Computed properties of LaPtGa5 (P4/mmm)

This crystal was modelled from LuCoGa5 (P4/mmm) by replacing Lu by La, then replacing Co by Pt.

Structure relaxed by r2SCAN in the program VASP. Relaxed separately: PBEsol (VASP) and the machine-learned potential PET-OMat-S.

Computing times, on virtual CPUs of a shared Intel Xeon server
Method | k-points | One run
r2SCAN (VASP) | 8×8×5 | not given
r2SCAN (GPAW) | 8×8×5 | 2.2 min on 8 CPUs
PBEsol (VASP) | 8×8×5 | not given
LAK (VASP) | 8×8×5 | not given
PET-OMat-S | n/a | under 1 s on 1 CPU
One run is the wall time to compute the 7-atom cell from scratch, at fixed geometry with those k-points, plus any analysis of its bands, orbitals and charges, which differs between methods.

The density of states is a broadened average over interpolated bands, and can be 20% or more from the value at the Fermi level itself.

Tetragonal, P4/mmm (No. 123), with a = 4.438 Å, c = 7.024 Å
Pt 1b (0, 0, 1/2)
Ga 4i (0, 1/2, 0.307), 1c (1/2, 1/2, 0)
La 1a (0, 0, 0)

Method | Formation energy (eV/atom) | Volume per atom (Å³) | Bulk modulus (GPa) | Density of states at E_F (states/eV per atom)
r2SCAN | −0.610 | 19.76 | n/a | 0.40
PBEsol | −0.600 | 19.30 | n/a | 0.43
PET-OMat-S | −0.588 | 20.30 | 73 | n/a

It has no band gap in r2SCAN. With 11×11×7 k-points in place of 8×8×5, r2SCAN gives a density of states at E_F of 0.36 states/eV per atom.

At 0 K, PET-OMat-S finds no imaginary vibration in a supercell of 28 atoms.